Relaxed structures: TeSeO4

In TeSeO4, one Se atom in 4 was replaced by Ti or W. All runs used one cell of 24 atoms, in which the atoms and the lattice relaxed.

TeSeO4 (Cc), relaxed in HSE06 (VASP):
{"group": "Cc", "cell": {"a": 8.102, "b": 12.675, "c": 4.517, "beta": 123.86}, "sites": [["O", "4a", 0.0752, 0.392, 0.178], ["O", "4a", 0.1997, 0.108, 0.3027], ["O", "4a", 0.3875, 0.2564, 0.1837], ["O", "4a", 0.3876, 0.4537, 0.1115], ["Se", "4a", 0.3875, 0.1251, 0.2381], ["Te", "4a", 0.3875, 0.3912, 0.4897]]}

TeSeO4 (started in Cc), relaxed in PBEsol (VASP) (doubtful: it relaxed to a cell whose proportions differ from the given one's by over 8%):
{"group": "Ima2", "cell": {"a": 6.776, "b": 12.597, "c": 4.315}, "sites": [["O", "4b", 0.25, 0.0042, 0.5893], ["O", "4b", 0.25, 0.2007, 0.6615], ["O", "8c", 0.0629, 0.6421, 0.7397], ["Se", "4b", 0.25, 0.6287, 0.0149], ["Te", "4b", 0.25, 0.1389, 0.2512]]}

TeSeO4 (Cc), relaxed in r2SCAN (VASP):
{"group": "Cc", "cell": {"a": 8.069, "b": 12.552, "c": 4.43, "beta": 123.29}, "sites": [["O", "4a", 0.1124, 0.0473, 0.1052], ["O", "4a", 0.1125, 0.2452, 0.1668], ["O", "4a", 0.2997, 0.3919, 0.6866], ["O", "4a", 0.4254, 0.108, 0.8121], ["Se", "4a", 0.1126, 0.378, 0.2346], ["Te", "4a", 0.1125, 0.1109, 0.4947]]}

TeSeO4 (Cc), relaxed in SCAN+rVV10 (VASP):
{"group": "Cc", "cell": {"a": 7.993, "b": 12.424, "c": 4.308, "beta": 122.61}, "sites": [["O", "4a", 0.1129, 0.247, 0.846], ["O", "4a", 0.1132, 0.0485, 0.9032], ["O", "4a", 0.3, 0.3918, 0.6791], ["O", "4a", 0.4263, 0.1082, 0.8052], ["Se", "4a", 0.1131, 0.3805, 0.7681], ["Te", "4a", 0.1132, 0.1125, 0.4984]]}

Ti substituting for Se in TeSeO4 (Cc), 1 in 4, relaxed in HSE06 (VASP) (doubtful: two programs disagree under PBEsol):
24
Lattice="2.1863 -3.6847 -6.3801 -2.3403 3.3237 -6.25 4.1881 6.9045 0.2432" pbc="T T T"
O 2.957 2.896 -10.821
Te 4.106 3.326 -9.033
Ti 2.237 6.513 -9.014
Te -0.365 2.838 -8.947
O 3.369 5.039 -8.779
O -0.93 1.055 -8.692
O 2.578 2.485 -8.292
O 0.318 2.917 -7.023
O 4.601 3.204 -7.026
O 1.8 6.186 -6.86
O 1.666 -1.23 -6.681
Te 2.073 3.049 -6.387
Se 0.794 0.051 -6.07
O 2.213 1.182 -5.952
Te 6.168 3.496 -6.021
Se 0.816 7.232 -6.002
O 1.953 8.534 -5.71
O 0.593 -0.3 -4.453
O 1.036 3.222 -4.469
O 4.865 3.39 -4.517
O 2.862 1.976 -2.973
Se 1.633 3.171 -2.889
O 2.822 4.406 -2.775
O 0.509 0.355 -1.94

Ti substituting for Se in TeSeO4 (Cc), 1 in 4, relaxed in PBEsol (VASP) (doubtful: two programs disagree under PBEsol):
24
Lattice="2.1001 -3.6282 -6.4076 -2.2059 3.2205 -6.2321 4.0596 6.7976 0.2573" pbc="T T T"
Te 4.098 3.134 -9.095
Te -0.227 2.826 -8.961
Ti 2.268 6.359 -8.991
O 3.412 4.932 -8.844
O -0.789 1.001 -8.669
O 2.436 2.455 -8.32
O 0.297 2.934 -6.997
O 4.442 2.974 -7.028
O 1.558 -1.236 -6.768
O 1.919 5.955 -6.835
Te 2.123 3.052 -6.378
Te 1.96 -3.345 -6.27
Se 0.716 0.092 -6.112
Se 0.878 7.013 -5.988
O 2.23 1.152 -5.919
O 2.051 8.287 -5.585
O 4.648 3.404 -4.552
O 0.485 -0.298 -4.485
O 0.908 3.188 -4.453
O 0.74 6.305 -4.431
O 2.742 1.938 -2.921
Se 1.453 3.124 -2.849
O 2.683 4.377 -2.691
O 0.418 0.428 -2.005

Ti substituting for Se in TeSeO4 (Cc), 1 in 4, relaxed in r2SCAN (VASP) (doubtful: two programs disagree under PBEsol):
24
Lattice="2.1642 -3.6446 -6.3731 -2.2946 3.2613 -6.2205 4.1458 6.8173 0.2498" pbc="T T T"
O 2.902 2.778 -10.784
Te 4.135 3.217 -9.029
Ti 2.247 6.409 -8.958
Te -0.294 2.82 -8.938
O 3.37 4.942 -8.742
O -0.88 1.037 -8.621
O 2.576 2.405 -8.265
O 0.349 2.923 -7.003
O 4.605 3.047 -7.012
O 1.531 -1.237 -6.778
O 1.828 6.061 -6.824
Te 2.122 3.013 -6.357
Te 2.002 -3.341 -6.236
Se 0.721 0.06 -6.075
Se 0.838 7.125 -5.959
O 2.213 1.135 -5.901
O 2.026 8.388 -5.599
O 0.542 -0.362 -4.463
O 4.813 3.384 -4.52
O 0.963 3.186 -4.447
O 2.821 1.959 -2.961
Se 1.556 3.147 -2.86
O 2.768 4.395 -2.754
O 0.52 0.42 -1.973

Ti substituting for Se in TeSeO4 (Cc), 1 in 4, relaxed in SCAN+rVV10 (VASP):
24
Lattice="2.1273 -3.6216 -6.3563 -2.224 3.2099 -6.1757 4.0419 6.742 0.2564" pbc="T T T"
O 2.815 2.665 -10.738
Te 4.109 3.117 -9.002
Te -0.225 2.8 -8.908
Ti 2.235 6.311 -8.895
O 3.363 4.869 -8.707
O -0.799 1.006 -8.569
O 2.498 2.374 -8.224
O 0.337 2.919 -6.964
O 4.507 2.942 -6.975
O 1.524 -1.245 -6.762
O 1.841 5.938 -6.771
Te 2.127 3.002 -6.315
Te 2.012 -3.32 -6.206
Se 0.698 0.058 -6.072
Se 0.825 6.999 -5.919
O 2.2 1.121 -5.841
O 2.02 8.247 -5.517
O 0.487 -0.376 -4.469
O 4.693 3.351 -4.512
O 0.876 3.156 -4.412
O 2.735 1.936 -2.93
Se 1.45 3.114 -2.827
O 2.681 4.357 -2.715
O 0.479 0.431 -2.001
